Lu3Gd2Si3 (P63/mcm)

The starting structure is that of Lu5Ge3 (P63/mcm), with the Lu on one of its sites replaced by Gd, and Ge replaced by Si.

VASP relaxed the atoms and the lattice in PBE+U, with PBE PAW potentials (Si, Gd, Lu_3), a 520 eV cutoff, Gaussian smearing of 0.1 eV, U = 6 eV on Gd f and 4×4×4 k-points along the computed cell's own vectors. The spins are collinear and spin–orbit coupling is left out, so no moment has an orbital part. An atom's moment is the part within a sphere round it, so the atoms' moments needn't add up to the cell's. In a test, a search of spin orders like the one below ended with antiparallel spins for three in four known antiferromagnets, and with parallel ones for seven in eight ferromagnets.

Computing times, on virtual CPUs of a shared Intel Xeon server
Method | k-points | Work | Runs | Total CPU time
PBE+U (VASP) | 4×4×4 | 1 cell of 16 atoms, relaxed | 5 | 16 h
A total includes any relaxation, mostly from another method's geometry, and further runs for band edges, spin states, other properties or references, whose cells and meshes can differ.

The PBE+U formation energy is against the pure elements, each relaxed by the same method, and has no fitted corrections. In a test on known compounds, such values lay typically 0.05 eV per atom from measured enthalpies, and over 0.18 in one case of ten. It doesn't show whether the crystal is stable against other compounds.

Net spin moment of the 16-atom cell: PBE+U gives 29.75 μB
Formation energy: PBE+U gives −0.640 eV/atom
Volume: PBE+U gives 24.04 Å³ per atom

In PBE+U the state given has parallel spins, and no gap or one of under 0.1 eV. Its spins started with sizes of 7 μB on Gd. The crystal was first relaxed from a start with parallel spins, and two other patterns of signs were then tried at that geometry. The first state is the one given. The nearest other had antiparallel spins that cancel, and lay 1 meV per atom of Gd above it. So small a difference leaves the true order open. The relaxation kept the symmetry of the atoms and their starting spins. Any distortions of under 0.02 Å were then averaged out.

The crystal is hexagonal, P63/mcm (No. 193), with a = 8.361 Å, c = 6.355 Å. These and the sites are of the conventional cell, and the computed one has 16 atoms.

Element | Site | Position | Spin moment in PBE+U (μB)
Si | 6g | 0, 0.3907, 1/4 | −0.04
Gd | 4d | 1/3, 2/3, 0 | 6.99
Lu | 6g | 0, 0.2419, 3/4 | 0.05